Relaxed structures: PbO2

In PbO2, every Pb atom was replaced by Si, Ge or Sn. Each began in the structure of PbO2, and the atoms and the lattice relaxed within its symmetry.

PbO2 (C2/m), relaxed in r2SCAN (VASP):
{"group": "C2/m", "cell": {"a": 15.6, "b": 3.406, "c": 5.006, "beta": 95.72}, "sites": [["O", "4i", 0.0707, 0.5, 0.8559], ["O", "4i", 0.0897, 0, 0.3563], ["O", "4i", 0.2352, 0, 0.721], ["Pb", "2a", 0, 0, 0], ["Pb", "4i", 0.1591, 0.5, 0.5503]]}

PbO2 (C2/m), relaxed in PBEsol (VASP):
{"group": "C2/m", "cell": {"a": 15.594, "b": 3.402, "c": 5.026, "beta": 95.25}, "sites": [["O", "4i", 0.0719, 0.5, 0.8596], ["O", "4i", 0.0886, 0, 0.3575], ["O", "4i", 0.2341, 0, 0.7206], ["Pb", "2a", 0, 0, 0], ["Pb", "4i", 0.1587, 0.5, 0.5463]]}

SnO2 (C2/m), held on the lattice of PbO2, relaxed in r2SCAN (VASP):
{"group": "C2/m", "cell": {"a": 15.6, "b": 3.406, "c": 5.007, "beta": 95.66}, "sites": [["O", "4i", 0.0635, 0.5, 0.8271], ["O", "4i", 0.0946, 0, 0.3266], ["O", "4i", 0.2276, 0, 0.6879], ["Sn", "2a", 0, 0, 0], ["Sn", "4i", 0.1573, 0.5, 0.5362]]}

SnO2 (C2/m), held on the lattice of PbO2, relaxed in PBEsol (VASP):
{"group": "C2/m", "cell": {"a": 15.593, "b": 3.402, "c": 5.026, "beta": 95.25}, "sites": [["O", "4i", 0.0636, 0.5, 0.8279], ["O", "4i", 0.0947, 0, 0.3261], ["O", "4i", 0.227, 0, 0.6885], ["Sn", "2a", 0, 0, 0], ["Sn", "4i", 0.1571, 0.5, 0.534]]}
